Computed properties of Ta5NbO9Se3 (P31m)

Ta5NbO9Se3 was derived from Ta2S3Se (P3m1; itself made from TaS2 by substitution) by replacing S by O, then replacing 16.7% of the Ta by Nb in an ordered pattern.

The DFT code relaxed the cell in PBE+D3(BJ), with the DFT code's soft PAW datasets, plane waves to 420 eV, Gaussian smearing of 0.1 eV.

Computing times, on virtual CPUs of a shared Intel Xeon (Granite Rapids) server
Method | k-points | One run
PBE+D3(BJ) | 7×7×3 | 2.1 min on 1 CPU
One run is the wall time to compute the 18-atom cell from scratch, at fixed geometry with those k-points, plus any analysis of its bands, orbitals and charges, which differs between methods.

A machine-learned potential finds that this structure, once disturbed, distorts and gains at least 15 meV per atom. The last PBE+D3(BJ) run on this cell left a force of 0.07 eV/Å, so it isn't at rest in the electronic state that this run found. The density of states is a broadened average over interpolated bands, and can be 20% or more from the value at the Fermi level itself.

The crystal is trigonal (P31m). Its primitive cell in POSCAR format:
Ta5NbO9Se3
1.0
0 5.3106 0
-4.5991 -2.6553 0
0 0 10.5238
O Se Nb Ta
9 3 1 5
Direct
0.9945 0.6612 0.1522
0.3333 0.3388 0.1522
0.6721 0 0.1522
0.0003 0 0.6102
0.3333 0.667 0.6102
0.6664 0.333 0.6102
0.9949 0.6616 0.374
0.3333 0.3384 0.374
0.6718 0 0.374
0.0009 0 0.8876
0.3333 0.6675 0.8876
0.6658 0.3325 0.8876
0.3333 0 0.2639
0.6667 0.6667 0.2641
0 0.3333 0.2641
0.3333 0 0.7097
0.6667 0.6667 0.713
0 0.3333 0.713

Method | Formation energy (eV/atom) | Volume per atom (Å³) | Density of states within 0.4 eV of E_F (states/eV per atom)
PBE+D3(BJ) | −1.808 | 14.28 | 0.69

It has no band gap in PBE+D3(BJ).